Crystal record: RbPt2Se2S (C2/m)

RbPt2Se2S was built from RbPt2Se3 (R-3m) by replacing 33.3% of the Se by S in an ordered pattern.

The geometry is from HSE06 (VASP, 450 eV cutoff) under symmetry constraints. Values from r2SCAN (VASP), the machine-learned potential PET-OMat-S+D3(BJ) and PBEsol (GPAW) follow a separate relaxation.

Computing times, on virtual CPUs of a shared Intel Xeon server
Method | k-points | One run
HSE06 (VASP) | 2×2×2 | not given
PBEsol (GPAW) | 5×5×5 | 2.4 min on 6 CPUs
r2SCAN (VASP) | 5×5×5 | not given
r2SCANh (VASP) | 2×2×2 | not given
PET-OMat-S+D3(BJ) | n/a | under 1 s on 1 CPU
One run is the wall time to compute the 12-atom cell from scratch, at fixed geometry with those k-points, plus any analysis of its bands, orbitals and charges, which differs between methods. Semilocal runs correct the energies, forces and stresses of HSE06 (VASP) and r2SCANh (VASP) for a coarse k-mesh, and a single run's time leaves them out.

Spin-orbit coupling is left out of the properties listed below, though the crystal holds Pt. The formation energy's elemental references include the S8 molecule. The HSE06 k-mesh is coarse, which can put its gap about 0.05 eV off.

The crystal is monoclinic, C2/m (No. 12), with a = 12.467 Å, b = 7.392 Å, c = 7.838 Å, β = 118.7°. Its sites are S 4i (0.2179, 0, 0.152); Se 8j (0.4738, 0.244, 0.187); Rb 4i (0.2042, 0, 0.589); Pt 2a (0, 0, 0), 4e (1/4, 1/4, 0), 2b (0, 1/2, 0).

At 0 K, PET-OMat-S+D3(BJ) finds no imaginary vibration at the zone centre.

Band gap (eV): HSE06 gives 1.77, r2SCAN gives 1.13, PBEsol gives 0.87
Formation energy (eV/atom): HSE06 gives −0.826, r2SCAN gives −0.784, PET-OMat-S+D3(BJ) gives −0.630, PBEsol gives −0.654
Volume per atom (Å³): HSE06 gives 26.40, r2SCAN gives 26.14, PET-OMat-S+D3(BJ) gives 25.19, PBEsol gives 25.54
Bulk modulus (GPa): PET-OMat-S+D3(BJ) gives 32
Harmonic-mean electron mass (m_e): HSE06 gives 0.411, r2SCAN gives 0.410, PBEsol gives 0.378
Harmonic-mean hole mass (m_e): HSE06 gives 0.87, r2SCAN gives 1.04, PBEsol gives 0.84

In HSE06 the gap is indirect; the valence edge is mainly Se p and Pt d; the conduction edge is mainly Pt d and Se p.